Relaxed structures from a DFT study of interstitial O in BN (F-43m)

They can include metastable forms and reference structures, such as a clean host or a free molecule. Learned potentials proposed many of the starting structures, and made any amorphous part.

A periodic cell (B140N140O, charge -2), relaxed in r2SCAN:
281
Lattice="0 -10.829 -7.2194 10.829 7.2194 0 7.2194 0 10.829" pbc="T T T"
N 0.9 -9.923 -6.315
N 2.708 -8.121 -6.318
N 9.923 -4.51 -6.316
B 3.613 -9.021 -5.414
B 1.808 -7.224 -5.419
B 5.419 -7.219 -5.415
B 7.219 -5.418 -5.414
B 9.025 -3.612 -5.418
B 10.828 -1.806 -5.416
N 2.705 -9.917 -4.505
N 0.897 -8.126 -4.512
N 4.516 -8.124 -4.513
N 2.707 -6.342 -4.53
N 6.324 -6.324 -4.513
N 4.535 -4.535 -4.533
N 8.127 -4.516 -4.514
N 6.344 -2.71 -4.531
N 9.924 -2.708 -4.511
B 1.802 -9.019 -3.607
B 3.613 -7.221 -3.612
B 7.221 -7.222 -3.611
B 1.804 -5.46 -3.607
B 5.413 -5.415 -3.615
B 9.022 -5.417 -3.609
B 3.56 -3.56 -3.558
B 7.223 -3.616 -3.613
B 10.826 -3.609 -3.609
B 5.461 -1.808 -3.608
B 9.02 -1.808 -3.608
B 10.82 -0.007 -3.605
N 2.704 -8.122 -2.704
N 6.322 -8.126 -2.708
N 4.531 -6.342 -2.706
N 8.127 -6.323 -2.706
N 2.705 -4.712 -2.705
N 6.343 -4.534 -2.706
N 9.925 -4.513 -2.705
O 2.708 -2.706 -2.706
N 4.713 -2.709 -2.706
N 8.123 -2.711 -2.705
N 11.727 -2.707 -2.704
N 6.343 -0.885 -2.705
N 9.918 -0.91 -2.704
N 8.122 0.902 -2.706
N 11.708 0.876 -2.705
B 1.854 -3.558 -1.854
B 3.561 -1.854 -1.854
B 3.607 -9.02 -1.805
B 5.419 -7.225 -1.808
B 3.607 -5.46 -1.804
B 7.224 -5.423 -1.806
B 10.829 -5.415 -1.805
B 5.46 -3.61 -1.804
B 9.021 -3.612 -1.802
B 12.632 -3.607 -1.806
B 7.222 -1.803 -1.797
B 10.823 -1.806 -1.801
B 5.415 -0.002 -1.797
B 9.021 -0.001 -1.799
B 12.626 -0.003 -1.798
B 7.223 1.806 -1.801
B 10.828 1.807 -1.796
N 4.509 -8.123 -0.9
N 8.12 -8.116 -0.906
N 2.703 -6.342 -0.88
N 6.318 -6.32 -0.901
N 9.929 -6.318 -0.903
N 4.512 -4.513 -0.899
N 8.127 -4.517 -0.898
N 11.731 -4.512 -0.902
N 6.343 -2.708 -0.879
N 9.925 -2.711 -0.898
N 13.532 -2.706 -0.902
N 0.901 -0.899 -0.902
N 4.534 -0.88 -0.88
N 8.125 -0.903 -0.895
N 11.724 -0.909 -0.896
N 6.325 0.909 -0.899
N 9.918 0.895 -0.897
N 8.12 2.707 -0.899
N 11.708 2.686 -0.879
N 9.901 4.514 -0.883
N 2.705 -2.706 -0.701
B 5.412 -9.02 -0.004
B 3.603 -7.224 0.008
B 7.216 -7.218 -0.002
B 5.406 -5.409 -0.005
B 9.025 -5.418 0.001
B 12.636 -5.415 -0.002
B 3.607 -3.608 0.047
B 7.225 -3.609 0.01
B 10.828 -3.612 0.003
B 14.438 -3.607 -0.003
B 1.804 -1.804 0.046
B 5.413 -1.797 0.001
B 9.023 -1.806 0.007
B 12.63 -1.805 0.003
B 3.617 0.001 -0.002
B 7.219 0.002 0.005
B 10.825 0 0.006
B 5.419 1.805 0.002
B 9.024 1.804 0.004
B 12.624 1.807 0.002
B 7.222 3.609 0.001
B 10.829 3.604 -0.001
B 9.019 5.412 0.005
N 6.31 -8.115 0.902
N 4.509 -6.319 0.907
N 8.122 -6.319 0.902
N 11.736 -6.318 0.899
N 2.704 -4.531 0.93
N 6.319 -4.514 0.906
N 9.929 -4.516 0.903
N 13.537 -4.512 0.899
N 4.53 -2.705 0.929
N 8.128 -2.709 0.911
N 11.732 -2.711 0.904
N 15.335 -2.7 0.899
N 2.706 -0.879 0.928
N 6.323 -0.899 0.911
N 9.926 -0.905 0.907
N 13.533 -0.909 0.909
N 4.516 0.911 0.909
N 8.122 0.903 0.906
N 11.727 0.895 0.911
N 6.32 2.708 0.903
N 9.919 2.707 0.91
N 8.118 4.511 0.907
N 11.709 4.514 0.929
B 7.213 -9.017 1.799
B 5.411 -7.216 1.803
B 9.026 -7.224 1.802
B 7.218 -5.415 1.804
B 10.833 -5.42 1.803
B 5.418 -3.606 1.81
B 9.027 -3.612 1.809
B 12.637 -3.613 1.804
B 16.239 -3.602 1.798
B 3.611 -1.797 1.807
B 7.22 -1.801 1.808
B 10.829 -1.807 1.809
B 14.438 -1.805 1.804
B 1.806 0.01 1.811
B 5.416 0.005 1.805
B 9.023 0.002 1.807
B 12.629 -0.003 1.808
B 7.22 1.806 1.806
B 10.825 1.805 1.805
B 14.433 1.799 1.812
B 9.022 3.608 1.806
B 12.627 3.607 1.808
B 10.82 5.413 1.81
N 6.314 -9.922 2.704
N 8.119 -8.117 2.707
N 6.316 -6.318 2.707
N 9.93 -6.325 2.699
N 4.511 -4.514 2.712
N 8.121 -4.516 2.703
N 11.737 -4.519 2.7
N 15.339 -4.51 2.704
N 6.316 -2.706 2.708
N 9.929 -2.711 2.707
N 13.543 -2.71 2.701
N 4.511 -0.895 2.711
N 8.121 -0.899 2.705
N 11.733 -0.905 2.706
N 15.341 -0.902 2.707
N 6.317 0.906 2.708
N 9.926 0.907 2.703
N 13.536 0.895 2.714
N 8.122 2.708 2.708
N 11.728 2.705 2.713
N 9.92 4.513 2.713
N 13.532 4.515 2.709
N 11.726 6.321 2.713
B 9.028 -9.019 3.613
B 7.22 -7.219 3.61
B 10.835 -7.222 3.608
B 5.415 -5.414 3.61
B 9.029 -5.424 3.603
B 12.639 -5.419 3.609
B 7.214 -3.606 3.605
B 10.836 -3.617 3.607
B 14.442 -3.614 3.607
B 5.413 -1.799 3.607
B 9.021 -1.801 3.608
B 12.641 -1.812 3.605
B 16.247 -1.806 3.606
B 3.609 0.007 3.609
B 7.218 0.004 3.61
B 10.826 0.005 3.604
B 14.437 -0.004 3.613
B 5.416 1.807 3.609
B 9.023 1.806 3.607
B 12.632 1.801 3.611
B 10.827 3.611 3.607
B 14.435 3.612 3.605
B 12.632 5.417 3.607
N 8.121 -6.32 4.509
N 11.737 -6.325 4.505
N 6.314 -4.513 4.509
N 9.929 -4.535 4.486
N 13.545 -4.517 4.505
N 4.504 -2.704 4.504
N 8.103 -2.707 4.487
N 11.754 -2.711 4.487
N 15.348 -2.708 4.505
N 6.309 -0.897 4.504
N 9.928 -0.883 4.487
N 13.54 -0.905 4.51
N 17.145 -0.902 4.511
N 4.509 0.907 4.511
N 8.121 0.91 4.505
N 11.733 0.904 4.509
N 15.341 0.902 4.511
N 9.928 2.713 4.506
N 13.535 2.708 4.51
N 11.73 4.515 4.511
N 13.533 6.321 4.511
B 7.225 -5.409 5.42
B 10.838 -5.415 5.416
B 5.408 -3.605 5.405
B 9.026 -3.61 5.369
B 12.635 -3.62 5.416
B 7.221 -1.796 5.414
B 10.83 -1.807 5.369
B 14.445 -1.81 5.408
B 5.414 0.006 5.41
B 9.018 -0.001 5.414
B 12.629 -0.008 5.42
B 16.244 0.001 5.415
B 7.219 1.805 5.411
B 10.828 1.81 5.406
B 14.438 1.804 5.414
B 9.025 3.608 5.412
B 12.634 3.61 5.411
B 14.437 5.418 5.409
N 9.928 -2.709 6.117
N 8.12 -4.514 6.315
N 6.29 -2.705 6.294
N 8.1 -0.879 6.294
N 11.735 -0.902 6.316
N 15.345 -0.903 6.315
N 6.309 0.912 6.312
N 9.928 0.929 6.294
N 13.54 0.905 6.315
N 17.143 0.899 6.316
N 11.736 2.713 6.312
N 15.337 2.707 6.312
N 13.536 4.515 6.313
N 15.334 6.323 6.31
B 7.174 -3.607 7.219
B 7.221 0.002 7.21
B 10.83 0.046 7.219
B 14.444 0.004 7.223
B 9.021 1.808 7.212
B 12.643 1.811 7.22
B 16.239 1.8 7.223
B 10.832 3.607 7.217
B 14.443 3.612 7.217
B 16.241 5.422 7.212
B 9.075 -1.854 7.269
N 7.922 -2.705 8.12
N 6.292 -0.88 8.117
N 9.928 -0.701 8.12
N 8.102 0.93 8.119
N 11.755 0.929 8.12
N 9.929 2.709 8.118
N 13.545 2.714 8.12
N 17.12 2.689 8.122
N 15.34 4.515 8.118
B 7.174 -1.804 9.022
B 9.026 0.047 9.021
B 10.836 1.807 9.026
B 12.641 3.609 9.023
B 16.241 3.607 9.028
B 14.443 5.414 9.022
N 9.928 0.929 9.944
N 11.739 2.711 9.926
N 13.541 4.512 9.924
B 7.225 -0.005 10.821

A periodic cell (B140N140O), relaxed in r2SCAN:
281
Lattice="0 -10.829 -7.2194 10.829 7.2194 0 7.2194 0 10.829" pbc="T T T"
N 1.51 -9.928 -6.317
N 2.811 -8.06 -6.326
N 9.828 -4.572 -6.328
O 11.025 -2.707 -6.317
B 3.663 -9.012 -5.398
B 1.817 -7.234 -5.437
B 5.428 -7.214 -5.409
B 7.203 -5.421 -5.411
B 8.961 -3.624 -5.399
B 10.596 -1.738 -5.349
N 0.878 -8.162 -4.553
N 4.54 -8.114 -4.499
N 2.706 -6.325 -4.513
N 6.317 -6.317 -4.505
N 4.508 -4.513 -4.508
N 8.094 -4.519 -4.502
N 6.304 -2.707 -4.508
N 9.827 -2.695 -4.453
N 2.81 -9.938 -4.448
B 1.815 -9.048 -3.625
B 3.612 -7.221 -3.609
B 7.223 -7.219 -3.604
B 1.804 -5.419 -3.612
B 5.41 -5.417 -3.604
B 9.019 -5.414 -3.609
B 3.607 -3.611 -3.606
B 7.199 -3.612 -3.598
B 10.822 -3.594 -3.62
B 5.408 -1.804 -3.606
B 8.969 -1.801 -3.571
B 10.82 -0.006 -3.616
N 2.704 -8.124 -2.715
N 6.327 -8.12 -2.698
N 4.51 -6.318 -2.704
N 8.122 -6.316 -2.704
N 2.704 -4.513 -2.705
N 6.308 -4.516 -2.7
N 9.924 -4.508 -2.715
N 4.51 -2.709 -2.703
N 8.092 -2.709 -2.685
N 11.728 -2.708 -2.719
N 6.315 -0.903 -2.706
N 9.913 -0.901 -2.705
N 8.119 0.904 -2.709
N 11.727 0.895 -2.715
B 3.613 -9.025 -1.806
B 5.416 -7.219 -1.801
B 9.026 -7.218 -1.803
B 3.607 -5.416 -1.804
B 7.218 -5.418 -1.8
B 10.827 -5.409 -1.812
B 1.804 -3.606 -1.8
B 5.41 -3.613 -1.799
B 9.019 -3.611 -1.803
B 12.632 -3.611 -1.815
B 3.613 -1.805 -1.8
B 7.208 -1.807 -1.792
B 10.824 -1.804 -1.811
B 5.428 -0.002 -1.811
B 9.019 0.004 -1.802
B 12.631 -0.004 -1.812
B 7.221 1.806 -1.809
B 10.826 1.804 -1.807
N 4.51 -8.119 -0.902
N 8.126 -8.122 -0.896
N 2.702 -6.317 -0.905
N 6.318 -6.32 -0.897
N 9.928 -6.314 -0.906
N 4.509 -4.516 -0.9
N 8.123 -4.518 -0.9
N 11.728 -4.51 -0.911
N 2.705 -2.702 -0.898
N 6.318 -2.715 -0.895
N 9.924 -2.708 -0.907
N 13.527 -2.706 -0.915
N 0.878 -0.863 -0.861
N 4.539 -0.914 -0.908
N 8.12 -0.903 -0.899
N 11.725 -0.903 -0.909
N 6.326 0.901 -0.905
N 9.923 0.904 -0.903
N 8.119 2.706 -0.905
N 11.729 2.708 -0.903
N 9.915 4.508 -0.905
B 5.411 -9.024 -0.001
B 3.605 -7.218 -0.003
B 7.222 -7.224 0.007
B 5.415 -5.418 0.002
B 9.027 -5.42 0.002
B 12.63 -5.413 -0.008
B 3.613 -3.612 0.003
B 7.224 -3.617 0.003
B 10.826 -3.61 -0.006
B 14.424 -3.61 -0.017
B 1.815 -1.792 0.024
B 5.43 -1.817 0.004
B 9.024 -1.806 -0.001
B 12.626 -1.804 -0.009
B 3.663 -0.017 -0.012
B 7.224 -0.001 0.002
B 10.825 0.001 -0.003
B 5.428 1.805 -0.003
B 9.023 1.807 0
B 12.63 1.806 -0.002
B 7.209 3.6 -0.002
B 10.826 3.612 -0.002
B 8.97 5.377 -0.005
N 6.316 -8.124 0.909
N 4.508 -6.317 0.902
N 8.128 -6.328 0.91
N 11.733 -6.314 0.896
N 2.704 -4.51 0.902
N 6.328 -4.526 0.905
N 9.928 -4.514 0.899
N 13.526 -4.512 0.892
N 4.543 -2.734 0.906
N 8.126 -2.712 0.904
N 11.726 -2.706 0.895
N 15.31 -2.706 0.877
N 2.81 -0.967 0.914
N 6.329 -0.908 0.906
N 9.925 -0.903 0.901
N 13.523 -0.899 0.894
N 4.539 0.899 0.905
N 8.124 0.903 0.904
N 11.725 0.905 0.899
N 6.32 2.703 0.904
N 9.924 2.711 0.902
N 8.093 4.492 0.902
N 11.73 4.519 0.903
B 7.215 -9.039 1.814
B 5.41 -7.219 1.804
B 9.033 -7.231 1.815
B 7.226 -5.425 1.809
B 10.831 -5.414 1.8
B 5.432 -3.625 1.806
B 9.028 -3.614 1.805
B 12.626 -3.609 1.797
B 16.19 -3.613 1.763
B 3.663 -1.84 1.808
B 7.228 -1.81 1.808
B 10.826 -1.805 1.802
B 14.416 -1.801 1.791
B 2.005 -0.039 1.844
B 5.434 -0.006 1.813
B 9.025 0 1.805
B 12.624 0.003 1.8
B 7.224 1.804 1.809
B 10.825 1.808 1.804
B 14.436 1.807 1.804
B 9.019 3.609 1.805
B 12.634 3.614 1.806
B 10.822 5.423 1.789
N 6.219 -9.936 2.645
N 8.136 -8.158 2.743
N 6.318 -6.326 2.71
N 9.939 -6.315 2.706
N 4.515 -4.516 2.707
N 8.127 -4.519 2.709
N 11.732 -4.51 2.703
N 15.312 -4.521 2.692
N 6.331 -2.717 2.711
N 9.927 -2.709 2.707
N 13.523 -2.705 2.7
N 4.546 -0.916 2.721
N 8.128 -0.904 2.71
N 11.725 -0.901 2.705
N 15.31 -0.892 2.696
N 6.33 0.901 2.715
N 9.925 0.904 2.708
N 13.524 0.909 2.703
N 8.124 2.708 2.712
N 11.726 2.712 2.705
N 9.924 4.52 2.704
N 13.546 4.509 2.707
N 11.743 6.352 2.671
B 17.815 -3.675 3.543
B 9.225 -8.987 3.573
B 7.215 -7.228 3.625
B 10.881 -7.187 3.609
B 5.412 -5.415 3.61
B 9.03 -5.42 3.609
B 12.642 -5.405 3.607
B 7.228 -3.615 3.612
B 10.828 -3.612 3.609
B 14.42 -3.61 3.602
B 5.433 -1.812 3.617
B 9.027 -1.807 3.612
B 12.624 -1.803 3.606
B 16.18 -1.787 3.592
B 3.663 -0.002 3.645
B 7.229 -0.002 3.616
B 10.826 0.002 3.61
B 14.416 0.011 3.605
B 5.434 1.806 3.623
B 9.026 1.806 3.613
B 12.626 1.812 3.607
B 10.826 3.617 3.606
B 14.441 3.609 3.61
B 12.639 5.425 3.598
N 8.124 -6.325 4.512
N 11.76 -6.295 4.513
N 6.32 -4.517 4.512
N 9.928 -4.515 4.514
N 13.533 -4.507 4.512
N 4.519 -2.712 4.513
N 8.128 -2.711 4.516
N 11.727 -2.708 4.512
N 15.312 -2.704 4.511
N 6.331 -0.906 4.521
N 9.927 -0.903 4.514
N 13.522 -0.898 4.51
N 17.048 -0.841 4.521
N 4.545 0.902 4.538
N 8.127 0.903 4.518
N 11.727 0.907 4.511
N 15.312 0.925 4.508
N 9.927 2.711 4.512
N 13.528 2.716 4.509
N 11.73 4.524 4.501
N 13.546 6.315 4.513
B 7.22 -5.418 5.416
B 10.833 -5.415 5.415
B 5.418 -3.613 5.414
B 9.027 -3.612 5.417
B 12.627 -3.61 5.416
B 7.227 -1.807 5.42
B 10.827 -1.806 5.417
B 14.416 -1.798 5.419
B 5.431 -0.001 5.429
B 9.028 0 5.42
B 12.626 0.004 5.413
B 16.19 0.04 5.416
B 7.227 1.805 5.423
B 10.828 1.809 5.415
B 14.426 1.818 5.409
B 12.631 3.619 5.407
B 14.441 5.411 5.413
N 8.123 -4.514 6.318
N 6.32 -2.71 6.317
N 9.926 -2.707 6.322
N 8.127 -0.902 6.324
N 11.728 -0.903 6.318
N 15.311 -0.891 6.326
N 6.327 0.903 6.329
N 9.929 0.904 6.321
N 13.533 0.909 6.309
N 17.135 0.907 6.317
N 11.732 2.714 6.31
N 15.34 2.71 6.314
N 13.536 4.513 6.312
N 15.342 6.314 6.315
B 7.22 -3.609 7.221
B 9.027 -1.802 7.228
B 7.224 0 7.228
B 10.833 0.002 7.22
B 14.426 0.006 7.221
B 9.03 1.807 7.225
B 12.643 1.809 7.206
B 16.24 1.808 7.22
B 10.831 3.614 7.215
B 14.439 3.611 7.214
B 16.243 5.41 7.215
N 8.12 -2.701 8.13
N 6.308 -0.904 8.118
N 9.927 -0.9 8.132
N 8.125 0.904 8.133
N 11.76 0.904 8.098
N 9.938 2.709 8.119
N 13.543 2.71 8.113
N 17.145 2.707 8.121
N 15.339 4.511 8.117
B 7.212 -1.8 9.03
B 9.037 0.023 9.041
B 10.881 1.806 8.991
B 12.644 3.613 9.016
B 16.24 3.607 9.02
B 14.425 5.411 9.014
N 10.03 0.912 9.865
N 11.761 2.717 9.915
N 13.536 4.513 9.92

A periodic cell (B140N140O, charge -1, net moment 1 μB), relaxed in r2SCAN with forces of up to 0.15 eV/Å left:
281
Lattice="0 -10.829 -7.2194 10.829 7.2194 0 7.2194 0 10.829" pbc="T T T"
N 0.899 -9.922 -6.312
N 2.707 -8.121 -6.317
N 9.923 -4.509 -6.313
B 3.611 -9.021 -5.412
B 1.805 -7.227 -5.42
B 5.417 -7.221 -5.416
B 7.218 -5.417 -5.414
B 9.022 -3.61 -5.414
B 10.825 -1.806 -5.413
N 2.706 -9.919 -4.504
N 0.896 -8.127 -4.511
N 4.516 -8.125 -4.513
N 2.706 -6.343 -4.53
N 6.32 -6.322 -4.513
N 4.521 -4.532 -4.53
N 8.12 -4.514 -4.512
N 6.325 -2.709 -4.523
N 9.922 -2.708 -4.509
B 1.802 -9.022 -3.606
B 3.613 -7.228 -3.613
B 7.22 -7.221 -3.611
B 1.799 -5.473 -3.609
B 5.411 -5.419 -3.613
B 9.019 -5.415 -3.607
B 3.536 -3.617 -3.616
B 7.215 -3.613 -3.61
B 10.825 -3.609 -3.606
B 9.017 -1.809 -3.607
B 10.818 -0.011 -3.606
N 2.705 -8.125 -2.703
N 6.322 -8.128 -2.708
N 4.53 -6.346 -2.706
N 8.121 -6.319 -2.706
N 2.704 -4.715 -2.702
N 6.324 -4.525 -2.705
N 9.923 -4.512 -2.704
O 2.705 -2.707 -2.729
N 4.645 -2.704 -2.701
N 8.116 -2.711 -2.705
N 11.728 -2.707 -2.704
N 6.326 -0.891 -2.707
N 9.916 -0.912 -2.705
N 8.122 0.902 -2.707
N 11.708 0.873 -2.705
B 3.61 -9.024 -1.804
B 5.422 -7.229 -1.806
B 3.611 -5.474 -1.801
B 7.218 -5.42 -1.804
B 10.828 -5.414 -1.805
B 1.863 -3.62 -1.792
B 5.431 -3.621 -1.792
B 9.019 -3.611 -1.802
B 12.633 -3.609 -1.804
B 3.55 -1.793 -1.793
B 7.216 -1.804 -1.801
B 10.823 -1.809 -1.801
B 5.414 0.006 -1.801
B 9.02 -0.003 -1.802
B 12.627 -0.01 -1.797
B 7.223 1.807 -1.804
B 10.829 1.799 -1.799
N 4.512 -8.127 -0.9
N 8.12 -8.115 -0.906
N 2.705 -6.346 -0.879
N 6.316 -6.32 -0.9
N 9.927 -6.316 -0.904
N 4.505 -4.517 -0.896
N 8.121 -4.515 -0.9
N 11.731 -4.512 -0.903
N 6.325 -2.709 -0.888
N 9.923 -2.711 -0.899
N 13.535 -2.708 -0.902
N 0.906 -0.896 -0.898
N 4.52 -0.883 -0.883
N 8.12 -0.904 -0.898
N 11.726 -0.911 -0.897
N 6.322 0.908 -0.901
N 9.921 0.896 -0.899
N 8.123 2.708 -0.901
N 11.722 2.689 -0.882
N 9.916 4.514 -0.891
N 2.705 -2.706 -0.71
B 5.415 -9.023 -0.002
B 3.607 -7.23 0.01
B 7.216 -7.217 -0.001
B 5.407 -5.413 0
B 9.023 -5.416 0
B 12.637 -5.415 -0.002
B 7.22 -3.61 0.006
B 10.828 -3.612 0.001
B 14.441 -3.609 -0.002
B 5.412 -1.8 0.005
B 9.022 -1.806 0.003
B 12.632 -1.809 0.003
B 0.003 0 -0.001
B 3.61 0.01 0.008
B 7.218 0.002 0.002
B 10.826 -0.003 0.004
B 5.418 1.807 0.001
B 9.025 1.805 0.002
B 12.632 1.796 0.01
B 7.222 3.61 0
B 10.829 3.607 0.005
B 9.022 5.414 0.005
B 3.611 -3.611 0.056
B 1.8 -1.801 0.056
N 6.311 -8.115 0.902
N 4.51 -6.32 0.908
N 8.121 -6.318 0.9
N 11.735 -6.317 0.898
N 2.705 -4.531 0.93
N 6.317 -4.515 0.905
N 9.927 -4.516 0.901
N 13.54 -4.513 0.899
N 4.528 -2.705 0.929
N 8.123 -2.709 0.906
N 11.732 -2.712 0.902
N 15.341 -2.705 0.9
N 2.706 -0.88 0.93
N 6.319 -0.899 0.907
N 9.925 -0.905 0.904
N 13.536 -0.911 0.909
N 4.514 0.91 0.909
N 8.122 0.904 0.902
N 11.729 0.895 0.91
N 6.32 2.708 0.902
N 9.923 2.708 0.907
N 8.12 4.513 0.905
N 11.711 4.514 0.93
B 7.211 -9.014 1.802
B 5.412 -7.218 1.805
B 9.024 -7.222 1.801
B 7.218 -5.416 1.803
B 10.832 -5.419 1.801
B 5.418 -3.608 1.812
B 9.024 -3.613 1.805
B 12.638 -3.613 1.802
B 16.243 -3.605 1.802
B 3.612 -1.797 1.814
B 7.219 -1.803 1.805
B 10.829 -1.807 1.804
B 14.441 -1.808 1.805
B 1.804 0.01 1.815
B 5.415 0.004 1.806
B 9.023 0.003 1.803
B 12.633 -0.005 1.808
B 7.22 1.805 1.804
B 10.827 1.806 1.805
B 14.436 1.797 1.815
B 9.022 3.61 1.806
B 12.629 3.607 1.815
B 10.82 5.416 1.814
N 6.315 -9.923 2.708
N 8.118 -8.117 2.708
N 6.315 -6.317 2.708
N 9.928 -6.325 2.698
N 4.513 -4.514 2.713
N 8.12 -4.516 2.701
N 11.737 -4.519 2.698
N 15.343 -4.511 2.706
N 6.316 -2.707 2.706
N 9.928 -2.71 2.702
N 13.544 -2.711 2.7
N 4.513 -0.896 2.713
N 8.121 -0.899 2.701
N 11.734 -0.905 2.702
N 15.341 -0.903 2.709
N 6.318 0.904 2.707
N 9.926 0.909 2.701
N 13.536 0.896 2.714
N 8.121 2.708 2.705
N 11.729 2.707 2.713
N 9.919 4.515 2.713
N 13.534 4.515 2.712
N 11.726 6.322 2.715
B 9.024 -9.015 3.616
B 7.218 -7.219 3.61
B 10.832 -7.221 3.607
B 5.415 -5.415 3.612
B 9.026 -5.425 3.598
B 12.638 -5.418 3.607
B 7.213 -3.608 3.601
B 10.835 -3.618 3.598
B 14.442 -3.613 3.607
B 5.415 -1.801 3.609
B 9.021 -1.8 3.599
B 12.643 -1.81 3.6
B 16.244 -1.806 3.609
B 3.609 0.005 3.612
B 7.22 0.003 3.607
B 10.829 0.008 3.599
B 14.438 -0.003 3.613
B 5.417 1.804 3.609
B 9.024 1.809 3.605
B 12.634 1.803 3.611
B 10.826 3.614 3.609
B 14.438 3.611 3.609
B 12.632 5.418 3.611
N 8.12 -6.321 4.509
N 11.735 -6.324 4.505
N 6.316 -4.513 4.51
N 9.927 -4.536 4.481
N 13.541 -4.516 4.507
N 4.51 -2.705 4.509
N 8.104 -2.707 4.483
N 11.754 -2.711 4.481
N 15.343 -2.708 4.509
N 6.315 -0.898 4.507
N 9.929 -0.882 4.481
N 13.538 -0.904 4.51
N 17.143 -0.903 4.513
N 4.512 0.904 4.513
N 8.123 0.909 4.503
N 11.733 0.906 4.508
N 15.341 0.901 4.512
N 9.927 2.715 4.505
N 13.537 2.709 4.511
N 11.731 4.516 4.512
N 13.536 6.32 4.513
B 7.223 -5.414 5.416
B 10.831 -5.423 5.407
B 5.414 -3.608 5.409
B 9.022 -3.612 5.353
B 12.632 -3.616 5.41
B 7.223 -1.799 5.409
B 10.835 -1.805 5.351
B 14.44 -1.808 5.411
B 5.417 0.003 5.412
B 9.025 0.007 5.405
B 12.63 -0.002 5.415
B 16.242 0 5.415
B 7.222 1.805 5.411
B 10.829 1.815 5.405
B 14.439 1.805 5.413
B 9.023 3.611 5.412
B 12.636 3.613 5.412
B 14.44 5.417 5.412
N 9.929 -2.708 6.101
N 8.126 -4.517 6.313
N 6.309 -2.706 6.304
N 8.115 -0.883 6.297
N 11.728 -0.899 6.312
N 15.34 -0.903 6.316
N 6.316 0.908 6.314
N 9.929 0.93 6.295
N 13.539 0.906 6.314
N 17.143 0.899 6.317
N 11.736 2.715 6.312
N 15.341 2.708 6.314
N 13.539 4.515 6.314
N 15.342 6.32 6.314
B 7.201 -3.62 7.209
B 9.1 -1.796 7.211
B 12.652 -1.795 7.21
B 7.224 0.005 7.213
B 14.44 0.003 7.221
B 10.835 0.059 7.217
B 9.021 1.814 7.212
B 12.645 1.816 7.219
B 16.242 1.801 7.22
B 10.831 3.61 7.216
B 14.446 3.614 7.218
B 16.248 5.418 7.215
N 7.987 -2.711 8.127
N 6.309 -0.889 8.121
N 9.929 -0.698 8.123
N 8.103 0.932 8.12
N 11.755 0.932 8.12
N 9.928 2.711 8.118
N 13.546 2.716 8.12
N 17.137 2.695 8.121
N 15.346 4.515 8.12
B 7.201 -1.793 9.035
B 9.022 0.06 9.025
B 10.836 1.814 9.027
B 12.64 3.612 9.023
B 16.246 3.609 9.026
B 14.444 5.415 9.022
N 9.927 0.931 9.945
N 11.738 2.713 9.926
N 13.541 4.513 9.924
